Relaxed structures: CaWO4

In CaWO4, one W atom in 8 was replaced by Mg, Sc or Au. All runs used one cell of 48 atoms, in which the atoms and the lattice relaxed.

CaWO4 (I41/a), relaxed in r2SCAN+D3(BJ):
{"group": "I4_1/a", "origin": 2, "cell": {"a": 5.222, "c": 11.274}, "sites": [["Ca", "4a", 0, 0.25, 0.125], ["O", "16f", 0.1554, 0.0087, 0.7115], ["W", "4b", 0, 0.25, 0.625]]}

Mg substituting for W in CaWO4 (I41/a), 1 in 8, spin-polarized, relaxed in HSE06:
{"group": "I-4", "cell": {"a": 7.477, "c": 22.891}, "sites": [["Ca", "4e", 0, 0, 0.2504], ["Ca", "4f", 0, 0.5, 0.5026], ["Ca", "8g", 0.2443, 0.2515, 0.3741], ["Mg", "2a", 0, 0, 0], ["O", "8g", 0.0393, 0.3048, 0.7928], ["O", "8g", 0.0407, 0.3053, 0.2928], ["O", "8g", 0.0507, 0.7093, 0.9154], ["O", "8g", 0.0509, 0.2026, 0.1693], ["O", "8g", 0.0511, 0.206, 0.6687], ["O", "8g", 0.053, 0.8078, 0.5426], ["O", "8g", 0.0597, 0.7763, 0.0424], ["O", "8g", 0.073, 0.7029, 0.4173], ["W", "2b", 0, 0, 0.5], ["W", "2c", 0, 0.5, 0.25], ["W", "2d", 0, 0.5, 0.75], ["W", "8g", 0.2422, 0.7494, 0.8716]]}

Mg substituting for W in CaWO4 (I41/a), 1 in 8, spin-polarized, relaxed in PBEsol:
{"group": "I-4", "cell": {"a": 7.403, "c": 22.558}, "sites": [["Ca", "4e", 0, 0, 0.252], ["Ca", "4f", 0, 0.5, 0.5023], ["Ca", "8g", 0.2434, 0.7436, 0.1247], ["Mg", "2a", 0, 0, 0], ["O", "8g", 0.0391, 0.773, 0.0462], ["O", "8g", 0.0392, 0.3012, 0.7936], ["O", "8g", 0.0395, 0.3022, 0.294], ["O", "8g", 0.0404, 0.7104, 0.9163], ["O", "8g", 0.0483, 0.2034, 0.1714], ["O", "8g", 0.0511, 0.2094, 0.6681], ["O", "8g", 0.0523, 0.8054, 0.5439], ["O", "8g", 0.0732, 0.7033, 0.4199], ["W", "2b", 0, 0, 0.5], ["W", "2c", 0, 0.5, 0.25], ["W", "2d", 0, 0.5, 0.75], ["W", "8g", 0.2368, 0.7526, 0.8727]]}

Mg substituting for W in CaWO4 (I41/a), 1 in 8, spin-polarized, relaxed in r2SCAN:
{"group": "I-4", "cell": {"a": 7.442, "c": 22.762}, "sites": [["Ca", "4e", 0, 0, 0.2507], ["Ca", "4f", 0, 0.5, 0.5025], ["Ca", "8g", 0.2442, 0.2526, 0.3744], ["Mg", "2a", 0, 0, 0], ["O", "8g", 0.0385, 0.3027, 0.7932], ["O", "8g", 0.0392, 0.3031, 0.2932], ["O", "8g", 0.0479, 0.7104, 0.9159], ["O", "8g", 0.0489, 0.2039, 0.1698], ["O", "8g", 0.0494, 0.2074, 0.6688], ["O", "8g", 0.0524, 0.8059, 0.5431], ["O", "8g", 0.0548, 0.7756, 0.0434], ["O", "8g", 0.0714, 0.7035, 0.4182], ["W", "2b", 0, 0, 0.5], ["W", "2c", 0, 0.5, 0.25], ["W", "2d", 0, 0.5, 0.75], ["W", "8g", 0.2415, 0.75, 0.8719]]}

Mg substituting for W in CaWO4 (I41/a), 1 in 8, spin-polarized, relaxed in r2SCAN+D3(BJ):
{"group": "I-4", "cell": {"a": 7.411, "c": 22.637}, "sites": [["Ca", "4e", 0, 0, 0.2508], ["Ca", "4f", 0, 0.5, 0.5026], ["Ca", "8g", 0.244, 0.2527, 0.3744], ["Mg", "2a", 0, 0, 0], ["O", "8g", 0.0374, 0.3017, 0.7934], ["O", "8g", 0.038, 0.3022, 0.2935], ["O", "8g", 0.0472, 0.7114, 0.9161], ["O", "8g", 0.0477, 0.2048, 0.1701], ["O", "8g", 0.0483, 0.2083, 0.669], ["O", "8g", 0.0518, 0.805, 0.5433], ["O", "8g", 0.0535, 0.7754, 0.0437], ["O", "8g", 0.0705, 0.7042, 0.4183], ["W", "2b", 0, 0, 0.5], ["W", "2c", 0, 0.5, 0.25], ["W", "2d", 0, 0.5, 0.75], ["W", "8g", 0.2415, 0.7501, 0.8718]]}

Mg substituting for W in CaWO4 (I41/a), 1 in 8, spin-polarized, relaxed in HISS:
{"group": "I-4", "cell": {"a": 7.447, "c": 22.723}, "sites": [["Ca", "4e", 0, 0, 0.2502], ["Ca", "4f", 0, 0.5, 0.5029], ["Ca", "8g", 0.2442, 0.2505, 0.3739], ["Mg", "2a", 0, 0, 0], ["O", "8g", 0.0367, 0.3047, 0.793], ["O", "8g", 0.0382, 0.3049, 0.2929], ["O", "8g", 0.0501, 0.2075, 0.6693], ["O", "8g", 0.0502, 0.2048, 0.1694], ["O", "8g", 0.0513, 0.8076, 0.5427], ["O", "8g", 0.0523, 0.711, 0.9153], ["O", "8g", 0.0612, 0.7764, 0.0423], ["O", "8g", 0.0719, 0.705, 0.417], ["W", "2b", 0, 0, 0.5], ["W", "2c", 0, 0.5, 0.25], ["W", "2d", 0, 0.5, 0.75], ["W", "8g", 0.2432, 0.7492, 0.8712]]}

Sc substituting for W in CaWO4 (I41/a), 1 in 8, spin-polarized, relaxed in HSE06:
{"group": "I-4", "cell": {"a": 7.476, "c": 22.842}, "sites": [["Ca", "4e", 0, 0, 0.2507], ["Ca", "4f", 0, 0.5, 0.5019], ["Ca", "8g", 0.2435, 0.2516, 0.3744], ["O", "8g", 0.0414, 0.305, 0.2927], ["O", "8g", 0.0415, 0.3049, 0.7927], ["O", "8g", 0.0488, 0.8069, 0.5428], ["O", "8g", 0.0497, 0.7148, 0.9168], ["O", "8g", 0.0518, 0.2038, 0.1695], ["O", "8g", 0.0535, 0.2082, 0.668], ["O", "8g", 0.0568, 0.776, 0.0433], ["O", "8g", 0.0683, 0.7038, 0.4171], ["Sc", "2a", 0, 0, 0], ["W", "2b", 0, 0, 0.5], ["W", "2c", 0, 0.5, 0.25], ["W", "2d", 0, 0.5, 0.75], ["W", "8g", 0.2428, 0.7515, 0.8728]]}

Sc substituting for W in CaWO4 (I41/a), 1 in 8, spin-polarized, relaxed in PBEsol:
{"group": "I-4", "cell": {"a": 7.407, "c": 22.498}, "sites": [["Ca", "4e", 0, 0, 0.2516], ["Ca", "4f", 0, 0.5, 0.5007], ["Ca", "8g", 0.245, 0.2547, 0.3752], ["O", "8g", 0.0404, 0.3019, 0.2939], ["O", "8g", 0.0404, 0.7755, 0.047], ["O", "8g", 0.0417, 0.3015, 0.7936], ["O", "8g", 0.0436, 0.7146, 0.9182], ["O", "8g", 0.0478, 0.8034, 0.5437], ["O", "8g", 0.0496, 0.2053, 0.171], ["O", "8g", 0.053, 0.2113, 0.6679], ["O", "8g", 0.0638, 0.7077, 0.4191], ["Sc", "2a", 0, 0, 0], ["W", "2b", 0, 0, 0.5], ["W", "2c", 0, 0.5, 0.25], ["W", "2d", 0, 0.5, 0.75], ["W", "8g", 0.2409, 0.7536, 0.8739]]}

Sc substituting for W in CaWO4 (I41/a), 1 in 8, spin-polarized, relaxed in r2SCAN:
{"group": "I-4", "cell": {"a": 7.444, "c": 22.705}, "sites": [["Ca", "4e", 0, 0, 0.2509], ["Ca", "4f", 0, 0.5, 0.5015], ["Ca", "8g", 0.244, 0.2523, 0.3746], ["O", "8g", 0.0402, 0.303, 0.2932], ["O", "8g", 0.0411, 0.3028, 0.7931], ["O", "8g", 0.0474, 0.7156, 0.9175], ["O", "8g", 0.048, 0.8047, 0.5432], ["O", "8g", 0.05, 0.2051, 0.17], ["O", "8g", 0.0515, 0.7752, 0.0448], ["O", "8g", 0.0522, 0.2096, 0.6681], ["O", "8g", 0.0658, 0.7054, 0.418], ["Sc", "2a", 0, 0, 0], ["W", "2b", 0, 0, 0.5], ["W", "2c", 0, 0.5, 0.25], ["W", "2d", 0, 0.5, 0.75], ["W", "8g", 0.2426, 0.7521, 0.8731]]}

Sc substituting for W in CaWO4 (I41/a), 1 in 8, spin-polarized, relaxed in r2SCAN+D3(BJ):
{"group": "I-4", "cell": {"a": 7.413, "c": 22.58}, "sites": [["Ca", "4e", 0, 0, 0.251], ["Ca", "4f", 0, 0.5, 0.5017], ["Ca", "8g", 0.244, 0.2523, 0.3745], ["O", "8g", 0.0392, 0.3021, 0.2934], ["O", "8g", 0.0403, 0.3019, 0.7933], ["O", "8g", 0.0464, 0.7166, 0.9177], ["O", "8g", 0.0475, 0.8039, 0.5434], ["O", "8g", 0.049, 0.2059, 0.1703], ["O", "8g", 0.0501, 0.7747, 0.0452], ["O", "8g", 0.0514, 0.2105, 0.6683], ["O", "8g", 0.0651, 0.7062, 0.4182], ["Sc", "2a", 0, 0, 0], ["W", "2b", 0, 0, 0.5], ["W", "2c", 0, 0.5, 0.25], ["W", "2d", 0, 0.5, 0.75], ["W", "8g", 0.2424, 0.7523, 0.8731]]}

Sc substituting for W in CaWO4 (I41/a), 1 in 8, spin-polarized, relaxed in HISS:
{"group": "I-4", "cell": {"a": 7.446, "c": 22.668}, "sites": [["Ca", "4e", 0, 0, 0.2505], ["Ca", "4f", 0, 0.5, 0.5025], ["Ca", "8g", 0.2431, 0.2506, 0.3741], ["O", "8g", 0.0392, 0.3048, 0.2928], ["O", "8g", 0.0395, 0.3049, 0.7929], ["O", "8g", 0.0471, 0.8067, 0.5429], ["O", "8g", 0.0506, 0.7173, 0.9168], ["O", "8g", 0.0511, 0.2058, 0.1697], ["O", "8g", 0.0528, 0.2096, 0.6684], ["O", "8g", 0.0588, 0.7749, 0.0431], ["O", "8g", 0.0682, 0.7052, 0.4171], ["Sc", "2a", 0, 0, 0], ["W", "2b", 0, 0, 0.5], ["W", "2c", 0, 0.5, 0.25], ["W", "2d", 0, 0.5, 0.75], ["W", "8g", 0.2435, 0.7514, 0.8724]]}

Au substituting for W in CaWO4 (I41/a), 1 in 8, spin-polarized, relaxed in HSE06:
{"group": "I-4", "cell": {"a": 7.462, "c": 22.989}, "sites": [["Au", "2a", 0, 0, 0], ["Ca", "4e", 0, 0, 0.2494], ["Ca", "4f", 0, 0.5, 0.5059], ["Ca", "8g", 0.2455, 0.2481, 0.3752], ["O", "8g", 0.0401, 0.3051, 0.2927], ["O", "8g", 0.041, 0.3043, 0.7923], ["O", "8g", 0.0436, 0.8076, 0.5435], ["O", "8g", 0.0485, 0.2043, 0.1679], ["O", "8g", 0.0506, 0.7039, 0.9111], ["O", "8g", 0.0509, 0.2006, 0.6692], ["O", "8g", 0.0695, 0.6992, 0.4178], ["O", "8g", 0.0966, 0.7811, 0.0275], ["W", "2b", 0, 0, 0.5], ["W", "2c", 0, 0.5, 0.25], ["W", "2d", 0, 0.5, 0.75], ["W", "8g", 0.2478, 0.7491, 0.8713]]}

Au substituting for W in CaWO4 (I41/a), 1 in 8, spin-polarized, relaxed in PBEsol:
{"group": "I-4", "cell": {"a": 7.404, "c": 22.667}, "sites": [["Au", "2a", 0, 0, 0], ["Ca", "4e", 0, 0, 0.2493], ["Ca", "4f", 0, 0.5, 0.5053], ["Ca", "8g", 0.2458, 0.2493, 0.3755], ["O", "8g", 0.036, 0.3016, 0.2939], ["O", "8g", 0.0374, 0.3009, 0.7933], ["O", "8g", 0.042, 0.8045, 0.5444], ["O", "8g", 0.0447, 0.2066, 0.1688], ["O", "8g", 0.0455, 0.2027, 0.6702], ["O", "8g", 0.0491, 0.7055, 0.9119], ["O", "8g", 0.0662, 0.7008, 0.4187], ["O", "8g", 0.0974, 0.7789, 0.0288], ["W", "2b", 0, 0, 0.5], ["W", "2c", 0, 0.5, 0.25], ["W", "2d", 0, 0.5, 0.75], ["W", "8g", 0.2485, 0.2514, 0.6293]]}

Au substituting for W in CaWO4 (I41/a), 1 in 8, spin-polarized, relaxed in r2SCAN:
{"group": "I-4", "cell": {"a": 7.435, "c": 22.833}, "sites": [["Au", "2a", 0, 0, 0], ["Ca", "4e", 0, 0, 0.2493], ["Ca", "4f", 0, 0.5, 0.5054], ["Ca", "8g", 0.2456, 0.2487, 0.3753], ["O", "8g", 0.0382, 0.303, 0.2932], ["O", "8g", 0.0398, 0.3024, 0.7928], ["O", "8g", 0.0415, 0.8056, 0.544], ["O", "8g", 0.0466, 0.2057, 0.1682], ["O", "8g", 0.0484, 0.2019, 0.6695], ["O", "8g", 0.0497, 0.7052, 0.9118], ["O", "8g", 0.0667, 0.6999, 0.4185], ["O", "8g", 0.0971, 0.7799, 0.0288], ["W", "2b", 0, 0, 0.5], ["W", "2c", 0, 0.5, 0.25], ["W", "2d", 0, 0.5, 0.75], ["W", "8g", 0.2486, 0.7489, 0.8714]]}

Au substituting for W in CaWO4 (I41/a), 1 in 8, spin-polarized, relaxed in r2SCAN+D3(BJ):
{"group": "I-4", "cell": {"a": 7.404, "c": 22.696}, "sites": [["Au", "2a", 0, 0, 0], ["Ca", "4e", 0, 0, 0.2493], ["Ca", "4f", 0, 0.5, 0.5054], ["Ca", "8g", 0.2455, 0.2489, 0.3753], ["O", "8g", 0.0372, 0.3021, 0.2935], ["O", "8g", 0.0391, 0.3015, 0.793], ["O", "8g", 0.0402, 0.8048, 0.5444], ["O", "8g", 0.0458, 0.2066, 0.1683], ["O", "8g", 0.0472, 0.2025, 0.6697], ["O", "8g", 0.0492, 0.7062, 0.912], ["O", "8g", 0.0656, 0.7, 0.4188], ["O", "8g", 0.098, 0.7796, 0.029], ["W", "2b", 0, 0, 0.5], ["W", "2c", 0, 0.5, 0.25], ["W", "2d", 0, 0.5, 0.75], ["W", "8g", 0.2488, 0.251, 0.6286]]}

Au substituting for W in CaWO4 (I41/a), 1 in 8, spin-polarized, relaxed in HISS:
{"group": "I-4", "cell": {"a": 7.432, "c": 22.789}, "sites": [["Au", "2a", 0, 0, 0], ["Ca", "4e", 0, 0, 0.2493], ["Ca", "4f", 0, 0.5, 0.506], ["Ca", "8g", 0.2452, 0.2481, 0.3754], ["O", "8g", 0.0373, 0.3049, 0.293], ["O", "8g", 0.0383, 0.3041, 0.7925], ["O", "8g", 0.042, 0.8077, 0.5437], ["O", "8g", 0.0478, 0.2059, 0.1681], ["O", "8g", 0.0498, 0.2021, 0.6696], ["O", "8g", 0.0511, 0.7055, 0.9109], ["O", "8g", 0.0701, 0.7, 0.4179], ["O", "8g", 0.0998, 0.7813, 0.0265], ["W", "2b", 0, 0, 0.5], ["W", "2c", 0, 0.5, 0.25], ["W", "2d", 0, 0.5, 0.75], ["W", "8g", 0.2481, 0.7489, 0.8708]]}
